Crystal record: Mg4SnTe2Se3 (Cm)

This crystal was built from Cd4SnTe5 (Imm2; itself made from PbCd4Te5 by substitution) by replacing Cd by Mg, then replacing 60% of the Te by Se in an ordered pattern.

Structure relaxed by HSE06 in the program VASP. Relaxed separately: r2SCAN (VASP) and the machine-learned potential PET-OMat-S.

Computing times, on virtual CPUs of a shared Intel Xeon server
Method | k-points | One run
HSE06 (VASP) | 3×3×3 | 6 min on 4 CPUs
r2SCAN (VASP) | 6×6×6 | 5.1 min on 2 CPUs
r2SCAN+rVV10 (VASP) | 6×6×6 | 8.3 min on 1 CPU
PBEsol0 (VASP) | 3×3×3 | 2.3 min on 8 CPUs
PET-OMat-S | n/a | under 1 s on 1 CPU
One run is the wall time to compute the 10-atom cell from scratch, at fixed geometry with those k-points, plus any analysis of its bands, orbitals and charges, which differs between methods. Semilocal runs correct the energies, forces and stresses of HSE06 (VASP) for a coarse k-mesh, and a single run's time leaves them out.

Spin-orbit coupling is left out of the properties listed below, though the crystal holds Te. The HSE06 k-mesh is coarse, which can put its gap about 0.1 eV off.

data_Mg4SnTe2Se3
_symmetry_space_group_name_H-M 'Cm'
_symmetry_Int_Tables_number 8
_cell_length_a 21.858
_cell_length_b 4.411
_cell_length_c 6.426
_cell_angle_alpha 90
_cell_angle_beta 100.88
_cell_angle_gamma 90
loop_
_atom_site_label
_atom_site_fract_x
_atom_site_fract_y
_atom_site_fract_z
Mg1 0.5992 0 0.6153
Mg2 0.2004 0 0.2499
Mg3 0.7974 0 0.7722
Mg4 0.3957 0 0.3808
Sn1 0.0204 0 0.9665
Se1 0.1053 0 0.4226
Te1 0.6956 0 0.9794
Se2 0.2985 0 0.5512
Te2 0.9005 0 0.1153
Se3 0.487 0 0.6968

Sn has 3 Se at 2.81 to 3.16 and 1 Te at 2.96 Å.

Property | HSE06 | r2SCAN | PET-OMat-S
Band gap (eV) | 2.37 | 1.99 | n/a
Formation energy (eV/atom) | −1.005 | −1.038 | −0.891
Volume per atom (Å³) | 30.42 | 30.41 | 31.32
Bulk modulus (GPa) | n/a | n/a | 31
Harmonic-mean electron mass (m_e) | n/a | 0.910 | n/a

In HSE06 the gap is indirect. The hybrid PBEsol0 in the program VASP disagrees on the band gap, giving 2.98 eV.

At 0 K, PET-OMat-S finds no imaginary vibration in a supercell of 80 atoms.